Orthorhombic La4Se3S2O2 from first principles

The starting structure is that of La4Se3O4 (Amm2), with half of the O replaced by S in one ordered arrangement.

Structure relaxed by PBE in the program GPAW. Also run on that structure: the hybrid B3LYP (VASP). Relaxed separately: the machine-learned potential MACE-MPA-0 and AM05 (VASP).

Computing times, on virtual CPUs of a shared server
Method | k-points | One run
PBE (GPAW) | 3×6×6 | 23 min on 8 CPUs
AM05 (VASP) | 3×6×6 | not given
B3LYP (VASP) | 2×4×4 | not given
MACE-MPA-0 | n/a | under 1 s on 1 CPU
One run is the wall time to compute the 11-atom cell from scratch, at fixed geometry with those k-points, plus any analysis of its bands, orbitals and charges, which differs between methods.

A machine-learned potential finds that this structure, once disturbed, distorts and gains at least 115 meV per atom. The formation energy's elemental references include the S8 molecule.

The crystal is orthorhombic (Amm2). Its primitive cell in extended XYZ format, in Å:
11
Lattice="9.8259 0 0 0 2.0979 6.9098 0 -2.0979 6.9098" pbc="T T T"
O 7.275 0 1.329
O 2.551 0 1.329
S 4.913 0 8.951
S 0 0 7.997
Se 3.686 0 5.012
Se 6.14 0 5.012
Se 0 0 4.211
La 7.525 0 9.452
La 2.301 0 9.452
La 4.913 0 0.244
La 0 0 13.327

At 0 K, local-orbital PW91 in the program SIESTA finds it unstable, with imaginary vibration at the zone centre (down to 110i cm⁻¹).

Property | Method and value
Band gap (eV) | PBE gives 0.97, B3LYP gives 2.29, AM05 gives 1.03
Formation energy (eV/atom) | PBE gives −2.143, MACE-MPA-0 gives −2.236
Volume per atom (Å³) | PBE gives 25.90, MACE-MPA-0 gives 25.02, AM05 gives 24.74
Harmonic-mean electron mass (m_e) | PBE gives 0.422, AM05 gives 0.404
Harmonic-mean hole mass (m_e) | PBE gives 1.23
Highest TO phonon at Γ (cm⁻¹) | MACE-MPA-0 gives 378

In PBE the gap is direct; the valence edge is mainly Se p.